Computed properties of Ti3MoIn2 (Cmmm)

Ti3MoIn2 was built from Ti3MoGa2 (Cmmm) by replacing Ga by In.

Our DFT code relaxed the cell in r2SCAN, with our DFT code's soft PAW datasets, plane waves to 500 eV, Gaussian smearing of 0.1 eV. That geometry also served for LDA (VASP). A copy was also relaxed with PBEsol (our DFT code) and the machine-learned potential SevenNet-l3i5.

Computing times, on virtual CPUs of a shared AMD EPYC server
Method | k-points | One run
r2SCAN (our DFT code) | 9×9×11 | 94 s on 1 CPU
PBEsol (our DFT code) | 9×9×11 | 59 s on 1 CPU
LDA (VASP) | 9×9×11 | not given
r2SCAN+SOC (our DFT code) | 9×9×11 | 86 s on 2 CPUs
SevenNet-l3i5 | n/a | under 1 s on 1 CPU
One run is the wall time to compute the 6-atom cell from scratch, at fixed geometry with those k-points, plus any analysis of its bands, orbitals and charges, which differs between methods.

The density of states is a broadened average over interpolated bands, and can be 20% or more from the value at the Fermi level itself.

Property | Method and value
Formation energy (eV/atom) | r2SCAN gives −0.259, PBEsol gives −0.231, SevenNet-l3i5 gives −0.164
Volume per atom (Å³) | r2SCAN gives 17.80, PBEsol gives 17.35, SevenNet-l3i5 gives 18.16
Bulk modulus (GPa) | r2SCAN gives 127, PBEsol gives 130
Density of states at E_F (states/eV per atom) | r2SCAN gives 0.38, PBEsol gives 0.46, LDA gives 0.49
Shear modulus (GPa) | r2SCAN gives 60, PBEsol gives 58
Debye temperature from elasticity (K) | r2SCAN gives 366, PBEsol gives 357
Highest phonon at Γ (cm⁻¹) | PBEsol gives 294, SevenNet-l3i5 gives 234

It has no band gap in r2SCAN, and the states at the Fermi level are mainly Ti d.

At 0 K, PBEsol finds no imaginary vibration at the zone centre, though SevenNet-l3i5 finds it unstable, with imaginary vibration at the zone centre (down to 35i cm⁻¹).

data_Ti3MoIn2
_symmetry_space_group_name_H-M 'Cmmm'
_symmetry_Int_Tables_number 65
_cell_length_a 4.644
_cell_length_b 13.608
_cell_length_c 3.38
_cell_angle_alpha 90
_cell_angle_beta 90
_cell_angle_gamma 90
loop_
_atom_site_label
_atom_site_fract_x
_atom_site_fract_y
_atom_site_fract_z
Ti1 0 0 0
Ti2 0 0.3486 0
In1 0 0.1664 0.5
Mo1 0 0.5 0.5